Relaxed structures: Zr2WTiSi4

In Zr2WTiSi4, every Ti atom was replaced by Hf or Ta. Each began in the structure of Zr2WTiSi4, and the atoms and the lattice relaxed within its symmetry.

Zr2WTiSi4 (Pm), relaxed in LDA (VASP):
{"group": "Pm", "cell": {"a": 5.076, "b": 3.705, "c": 6.572, "beta": 92.02}, "sites": [["Si", "1a", 0.1378, 0, 0.5504], ["Si", "1a", 0.3455, 0, 0.0361], ["Si", "1b", 0.6475, 0.5, 0.965], ["Si", "1b", 0.8646, 0.5, 0.4491], ["Ti", "1b", 0.1303, 0.5, 0.8239], ["W", "1a", 0.8738, 0, 0.1753], ["Zr", "1a", 0.6318, 0, 0.678], ["Zr", "1b", 0.3687, 0.5, 0.3222]]}

Zr2WHfSi4 (Pm), relaxed in LDA (VASP):
{"group": "Pm", "cell": {"a": 5.124, "b": 3.743, "c": 6.652, "beta": 91.38}, "sites": [["Hf", "1b", 0.1275, 0.5, 0.8264], ["Si", "1a", 0.1331, 0, 0.5395], ["Si", "1a", 0.3597, 0, 0.0468], ["Si", "1b", 0.6448, 0.5, 0.9686], ["Si", "1b", 0.8606, 0.5, 0.4442], ["W", "1a", 0.8794, 0, 0.1724], ["Zr", "1a", 0.6263, 0, 0.6785], ["Zr", "1b", 0.3686, 0.5, 0.3236]]}

Zr2WTaSi4 (Pm), relaxed in r2SCAN (VASP):
{"group": "Pm", "cell": {"a": 5.077, "b": 3.947, "c": 6.427, "beta": 92.54}, "sites": [["Si", "1a", 0.1284, 0, 0.5412], ["Si", "1a", 0.3528, 0, 0.0417], ["Si", "1b", 0.6618, 0.5, 0.9776], ["Si", "1b", 0.861, 0.5, 0.4354], ["Ta", "1b", 0.139, 0.5, 0.8223], ["W", "1a", 0.8605, 0, 0.1788], ["Zr", "1a", 0.6354, 0, 0.6795], ["Zr", "1b", 0.3611, 0.5, 0.3237]]}
